Relaxed structures: RuNi2Si6

One point defect at a time was put into RuNi2Si6: Si-on-Ni antisite; Ru interstitial. The perfect cell has 36 atoms. Its lattice was held, and the atoms relaxed.

RuNi2Si6 (Immm), relaxed in PBEsol:
{"group": "Immm", "cell": {"a": 3.808, "b": 5.527, "c": 11.577}, "sites": [["Ni", "4i", 0, 0, 0.3301], ["Ru", "2a", 0, 0, 0], ["Si", "4h", 0, 0.2306, 0.5], ["Si", "8l", 0, 0.2567, 0.17]]}

A neutral Si-on-Ni antisite in RuNi2Si6 (Immm), 36-atom cell, relaxed in PBEsol:
{"group": "Fmm2", "cell": {"a": 7.616, "b": 11.055, "c": 23.154}, "sites": [["Ni", "4a", 0, 0, 0.3366], ["Ni", "4a", 0, 0, 0.664], ["Ni", "4a", 0, 0, 0.8358], ["Ni", "8b", 0.25, 0.25, 0.084], ["Ni", "8b", 0.25, 0.25, 0.4146], ["Ru", "4a", 0, 0, 0.0012], ["Ru", "4a", 0, 0, 0.4992], ["Ru", "8b", 0.25, 0.25, 0.2494], ["Si", "4a", 0, 0, 0.1668], ["Si", "8c", 0, 0.1142, 0.7511], ["Si", "8c", 0, 0.1207, 0.257], ["Si", "8c", 0, 0.1269, 0.5827], ["Si", "8c", 0, 0.128, 0.9155], ["Si", "8c", 0, 0.1295, 0.4152], ["Si", "8c", 0, 0.1343, 0.0817], ["Si", "16e", 0.2362, 0.1271, 0.6643], ["Si", "16e", 0.2481, 0.1219, 0.8358], ["Si", "16e", 0.2489, 0.1341, 0.4984]]}

A neutral Ru interstitial in RuNi2Si6 (Immm), 36-atom cell, relaxed in PBEsol:
{"group": "Fmm2", "cell": {"a": 7.616, "b": 11.055, "c": 23.154}, "sites": [["Ni", "8c", 0, 0.2396, 0.4162], ["Ni", "8c", 0, 0.2467, 0.0867], ["Ni", "8d", 0.2427, 0, 0.8348], ["Ni", "8d", 0.2495, 0, 0.6652], ["Ru", "4a", 0, 0, 0.4106], ["Ru", "8c", 0, 0.2485, 0.7476], ["Ru", "8d", 0.2463, 0, 0.4999], ["Si", "8c", 0, 0.1195, 0.1652], ["Si", "8c", 0, 0.1208, 0.6642], ["Si", "8c", 0, 0.1267, 0.8352], ["Si", "8c", 0, 0.1288, 0.3293], ["Si", "8c", 0, 0.1334, 0.001], ["Si", "8c", 0, 0.137, 0.5057], ["Si", "16e", 0.2325, 0.1316, 0.9162], ["Si", "16e", 0.2491, 0.1148, 0.7498], ["Si", "16e", 0.2494, 0.1277, 0.5856]]}
